Crystal record: NbRe3S4Se4 (P-6m2)

This crystal was modelled from NbMo3S4Se4 (P-6m2; itself made from MoS2 by substitution) by replacing Mo by Re.

How was it computed?
Structure relaxed by r2SCAN+D3(BJ) in the program VASP. Also run on that structure: the hybrid HSE06+D3(BJ) (VASP). Relaxed separately: rev-vdW-DF2 (VASP).

Computing times, on virtual CPUs of a shared Intel Xeon server
Method | k-points | One run
r2SCAN+D3(BJ) (VASP) | 12×12×2 | not given
r2SCAN+D3(BJ) (GPAW) | 12×12×2 | 4.3 min on 8 CPUs
rev-vdW-DF2 (VASP) | 12×12×2 | not given
v2-sregTM (VASP) | 12×12×2 | not given
HSE06+D3(BJ) (VASP) | 12×12×2 | not given
One run is the wall time to compute the 12-atom cell from scratch, at fixed geometry with those k-points, plus any analysis of its bands, orbitals and charges, which differs between methods. HSE06+D3(BJ) (VASP) takes its exact exchange from every second k-point along each axis.

A machine-learned potential finds that this structure, once disturbed, distorts and gains at least 41 meV per atom. The formation energy's elemental references include the S8 molecule. HSE06+D3(BJ) tends to make a metal's bands too wide and its moments too large, so a GGA is often nearer to measurement. The density of states is a broadened average over interpolated bands, and can be 20% or more from the value at the Fermi level itself.

Where are the atoms?
data_NbRe3S4Se4
_symmetry_space_group_name_H-M 'P-6m2'
_symmetry_Int_Tables_number 187
_cell_length_a 3.344
_cell_length_b 3.344
_cell_length_c 24.265
_cell_angle_alpha 90
_cell_angle_beta 90
_cell_angle_gamma 120
loop_
_atom_site_label
_atom_site_fract_x
_atom_site_fract_y
_atom_site_fract_z
S1 0.6667 0.3333 0.1837
S2 0.3333 0.6667 0.0586
Se1 0.6667 0.3333 0.3078
Se2 0.3333 0.6667 0.43
Nb1 0.6667 0.3333 0.5
Re1 0.6667 0.3333 0
Re2 0.3333 0.6667 0.2413

What does the calculation predict?
Property | r2SCAN+D3(BJ) | HSE06+D3(BJ) | rev-vdW-DF2
Formation energy (eV/atom) | −0.484 | n/a | −0.437
Volume per atom (Å³) | 19.59 | n/a | 19.47
Density of states within 0.4 eV of E_F (states/eV per atom) | 0.64 | 0.44 | 0.74

It has no band gap in r2SCAN+D3(BJ), and the states at the Fermi level are mainly Re d. It has none in HSE06+D3(BJ) either.